Relaxed structures: ZrCu4Zn

One point defect at a time was put into ZrCu4Zn: Zr-on-Cu antisite; Cu-on-Zr antisite. The perfect cell has 24 atoms. Its lattice was held, and the atoms relaxed.

ZrCu4Zn (F-43m), relaxed in optPBE-vdW (VASP):
{"group": "F-43m", "cell": {"a": 6.985}, "sites": [["Cu", "16e", 0.1246, 0.1246, 0.6246], ["Zn", "4c", 0.25, 0.25, 0.25], ["Zr", "4a", 0, 0, 0]]}

ZrCu4Zn (F-43m), relaxed in r2SCAN+rVV10 (our DFT code):
{"group": "F-43m", "cell": {"a": 6.852}, "sites": [["Cu", "16e", 0.1245, 0.1245, 0.6245], ["Zn", "4c", 0.25, 0.25, 0.25], ["Zr", "4a", 0, 0, 0]]}

A neutral Zr-on-Cu antisite in ZrCu4Zn (F-43m), 24-atom cell, relaxed in r2SCAN (our DFT code):
{"group": "R3m", "cell": {"a": 9.727, "c": 11.913}, "sites": [["Cu", "9b", 0.085, 0.1701, 0.5493], ["Cu", "9b", 0.1681, 0.3361, 0.7088], ["Cu", "9b", 0.1691, 0.0845, 0.2009], ["Cu", "18c", 0.001, 0.2499, 0.8747], ["Zn", "3a", 0, 0, 0.7499], ["Zn", "9b", 0.0058, 0.5029, 0.7486], ["Zr", "3a", 0, 0, 0.376], ["Zr", "3a", 0, 0, 0.9991], ["Zr", "9b", 0.1728, 0.3455, 0.3347]]}

A neutral Zr-on-Cu antisite in ZrCu4Zn (F-43m), 24-atom cell, relaxed in PBEsol (VASP):
{"group": "R3m", "cell": {"a": 9.686, "c": 11.863}, "sites": [["Cu", "9b", 0.0848, 0.1696, 0.5495], ["Cu", "9b", 0.1681, 0.3362, 0.7087], ["Cu", "9b", 0.1688, 0.0844, 0.2009], ["Cu", "18c", 0.0008, 0.25, 0.8746], ["Zn", "3a", 0, 0, 0.7502], ["Zn", "9b", 0.0056, 0.5028, 0.7487], ["Zr", "3a", 0, 0, 0.3757], ["Zr", "3a", 0, 0, 0.9988], ["Zr", "9b", 0.1722, 0.3445, 0.3347]]}

A neutral Zr-on-Cu antisite in ZrCu4Zn (F-43m), 24-atom cell, relaxed in LDA (our DFT code):
{"group": "R3m", "cell": {"a": 9.566, "c": 11.716}, "sites": [["Cu", "9b", 0.0847, 0.1694, 0.5498], ["Cu", "9b", 0.168, 0.3361, 0.7087], ["Cu", "9b", 0.1689, 0.0844, 0.2007], ["Cu", "18c", 0.0009, 0.2501, 0.8746], ["Zn", "3a", 0, 0, 0.7501], ["Zn", "9b", 0.0065, 0.5032, 0.7488], ["Zr", "3a", 0, 0, 0.3757], ["Zr", "3a", 0, 0, 0.9984], ["Zr", "9b", 0.1721, 0.3442, 0.3347]]}

A neutral Zr-on-Cu antisite in ZrCu4Zn (F-43m), 24-atom cell, relaxed in optPBE-vdW (VASP):
{"group": "R3m", "cell": {"a": 9.878, "c": 12.098}, "sites": [["Cu", "9b", 0.0849, 0.1699, 0.5497], ["Cu", "9b", 0.1685, 0.337, 0.7086], ["Cu", "9b", 0.1687, 0.0843, 0.2012], ["Cu", "18c", 0.0008, 0.2498, 0.8745], ["Zn", "3a", 0, 0, 0.7503], ["Zn", "9b", 0.0041, 0.5021, 0.7481], ["Zr", "3a", 0, 0, 0.376], ["Zr", "3a", 0, 0, 0.9995], ["Zr", "9b", 0.1724, 0.3447, 0.3349]]}

A neutral Zr-on-Cu antisite in ZrCu4Zn (F-43m), 24-atom cell, relaxed in r2SCAN+rVV10 (our DFT code):
{"group": "R3m", "cell": {"a": 9.69, "c": 11.868}, "sites": [["Cu", "9b", 0.085, 0.17, 0.5493], ["Cu", "9b", 0.1681, 0.3361, 0.7088], ["Cu", "9b", 0.1691, 0.0845, 0.2009], ["Cu", "18c", 0.001, 0.25, 0.8747], ["Zn", "3a", 0, 0, 0.7499], ["Zn", "9b", 0.006, 0.503, 0.7487], ["Zr", "3a", 0, 0, 0.376], ["Zr", "3a", 0, 0, 0.9989], ["Zr", "9b", 0.1727, 0.3453, 0.3346]]}

A neutral Cu-on-Zr antisite in ZrCu4Zn (F-43m), 24-atom cell, relaxed in r2SCAN (our DFT code):
{"group": "P-43m", "cell": {"a": 6.878}, "sites": [["Cu", "1a", 0, 0, 0], ["Cu", "4e", 0.3753, 0.3753, 0.6247], ["Cu", "12i", 0.1234, 0.1234, 0.6271], ["Zn", "4e", 0.235, 0.235, 0.235], ["Zr", "3c", 0, 0.5, 0.5]]}

A neutral Cu-on-Zr antisite in ZrCu4Zn (F-43m), 24-atom cell, relaxed in PBEsol (VASP):
{"group": "P-43m", "cell": {"a": 6.849}, "sites": [["Cu", "1a", 0, 0, 0], ["Cu", "4e", 0.3751, 0.3751, 0.6249], ["Cu", "12i", 0.1235, 0.1235, 0.6269], ["Zn", "4e", 0.2358, 0.2358, 0.2358], ["Zr", "3c", 0, 0.5, 0.5]]}

A neutral Cu-on-Zr antisite in ZrCu4Zn (F-43m), 24-atom cell, relaxed in LDA (our DFT code):
{"group": "P-43m", "cell": {"a": 6.764}, "sites": [["Cu", "1a", 0, 0, 0], ["Cu", "4e", 0.3752, 0.3752, 0.6248], ["Cu", "12i", 0.1233, 0.1233, 0.6273], ["Zn", "4e", 0.234, 0.234, 0.234], ["Zr", "3c", 0, 0.5, 0.5]]}

A neutral Cu-on-Zr antisite in ZrCu4Zn (F-43m), 24-atom cell, relaxed in optPBE-vdW (VASP):
{"group": "P-43m", "cell": {"a": 6.985}, "sites": [["Cu", "1a", 0, 0, 0], ["Cu", "4e", 0.3752, 0.3752, 0.6248], ["Cu", "12i", 0.1239, 0.1239, 0.6262], ["Zn", "4e", 0.2364, 0.2364, 0.2364], ["Zr", "3c", 0, 0.5, 0.5]]}

A neutral Cu-on-Zr antisite in ZrCu4Zn (F-43m), 24-atom cell, relaxed in r2SCAN+rVV10 (our DFT code):
{"group": "P-43m", "cell": {"a": 6.852}, "sites": [["Cu", "1a", 0, 0, 0], ["Cu", "4e", 0.3753, 0.3753, 0.6247], ["Cu", "12i", 0.1232, 0.1232, 0.6273], ["Zn", "4e", 0.2353, 0.2353, 0.2353], ["Zr", "3c", 0, 0.5, 0.5]]}
